Tetragonal WVO4 from first principles

This crystal was modelled from TiVO4 (I-4m2; itself made from TiO2 by substitution) by replacing Ti by W.

VASP relaxed the cell in PBE, with PBE PAW potentials (O, V_sv, W_sv), a 520 eV cutoff, Gaussian smearing of 0.1 eV. That geometry also served for LAK (VASP). A copy was also relaxed with the machine-learned potential PET-OMat-S.

Computing times, on virtual CPUs of a shared server
Method | k-points | One run
PBE (VASP) | 9×9×9 | 3.5 min on 1 CPU
LAK (VASP) | 9×9×9 | 6.8 min on 2 CPUs
PET-OMat-S | n/a | under 1 s on 1 CPU
One run is the wall time to compute the 6-atom cell from scratch, at fixed geometry with those k-points, plus any analysis of its bands, orbitals and charges, which differs between methods.

PBE often misses the gap of magnetic compounds like this one. The density of states is a broadened average over interpolated bands, and can be 20% or more from the value at the Fermi level itself. Bulk WVO4 was computed with parallel spins. At its relaxed geometry under PBE, the lower of two antiparallel starts ends about 15 meV per magnetic atom higher, and no other order was tried.

The crystal is tetragonal (I-4m2). Its primitive cell in POSCAR format:
WVO4
1.0
0 -3.9121 0
-3.9121 0 0
1.956 -1.956 -4.7826
O W V
4 1 1
Direct
0.9534 0.5466 0.0931
0.2209 0.7791 0.5581
0.5466 0.9534 0.9069
0.7791 0.2209 0.4419
0.75 0.75 0.5
0 0 0

Formation energy (eV/atom): PBE gives −2.077
Spin moment per atom (μB): PBE gives 0.42, LAK gives 0.46
Volume per atom (Å³): PBE gives 12.20, PET-OMat-S gives 12.74
Bulk modulus (GPa): PET-OMat-S gives 166
Density of states at E_F (states/eV per atom): PBE gives 0.50, LAK gives 0.40

It has no band gap in PBE, and the states at the Fermi level are mainly V d and W d.

At 0 K, PET-OMat-S finds it unstable, with imaginary vibration in a supercell of 48 atoms (down to 533i cm⁻¹).